W2Mn3Co (R-3m)

W2Mn3Co was modelled from Nb2Fe3Co (R-3m) by replacing Fe by Mn, then replacing Nb by W.

r2SCAN: meta-GGA DFT (VASP), gave the structure
PBEsol: plane-wave DFT (VASP), relaxed for itself
RPA@r2SCAN: random-phase approximation (VASP), at the r2SCAN geometry

Computing times, on virtual CPUs of a shared AMD EPYC server
Method | k-points | One run
r2SCAN (VASP) | 10×10×10 | 3.4 min on 6 CPUs
PBEsol (VASP) | 10×10×10 | 2.3 min on 2 CPUs
OFR2 (VASP) | 10×10×10 | 2 min on 6 CPUs
SCAN (VASP) | 10×10×10 | 11 min on 2 CPUs
RPA@r2SCAN (VASP) | n/a | 75 min on 16 CPUs
One run is the wall time to compute the 6-atom cell from scratch, at fixed geometry with those k-points, plus any analysis of its bands, orbitals and charges, which differs between methods. The RPA's time for a cell covers about twenty starts of its program, on the primitive cell and several k-meshes, which count as one run.

The properties listed below are for a state with no moment on Co or Mn. The formation energy's elemental references include antiferromagnetic fcc Mn. The RPA's numerical error is about 5 meV per atom in a crystal with a clear gap and 15 in one without, or at times three times that, so it doesn't resolve smaller differences. Its formation energies count from magnetic elements whose own energies can be 0.1 to 0.2 eV per atom off. Optical values are for the mean permittivity over polarisations, from direct transitions, broadened by 0.1 eV or more, and lack excitons, local fields and phonons. They have a k-mesh of their own (16×16×16), which can leave them a few per cent off. Free electrons have Gaussian fillings of 0.2 eV here, and an assumed damping of 0.1 eV. In tests on known metals, the reflectance of orange or red light was typically 5 points off, but up to 30 in coloured ones such as copper and gold. In tests on known crystals, the index and extinction at 193 nm were typically 0.1 off, and at times 0.6. A review of the runs doubts the formation energy from r2SCAN (VASP) and SCAN (VASP), as a missing or small moment may come from starting with too little spin, or none.

Trigonal, R-3m (No. 166, hexagonal axes), with a = 4.612 Å, c = 11.770 Å
Mn 9d (0, 1/2, 1/2)
Co 3a (0, 0, 0)
W 6c (0, 0, 0.3761)

At 0 K, the machine-learned potential SevenNet-0 finds no imaginary vibration in a supercell of 48 atoms. In r2SCAN it is unstable against its elements.

Property | Method and value
Formation energy (eV/atom) | r2SCAN gives 0.206, PBEsol gives −0.121, RPA@r2SCAN gives −0.010
Volume per atom (Å³) | r2SCAN gives 12.05, PBEsol gives 11.91
Reflectance at 589 nm (%) | r2SCAN gives 64.2, PBEsol gives 64.6
Refractive index at 589 nm | r2SCAN gives 3.17, PBEsol gives 3.17
Extinction coefficient at 193 nm | r2SCAN gives 2.78, PBEsol gives 2.70

It has no band gap in r2SCAN, and the states at the Fermi level are mainly Mn d and Co d.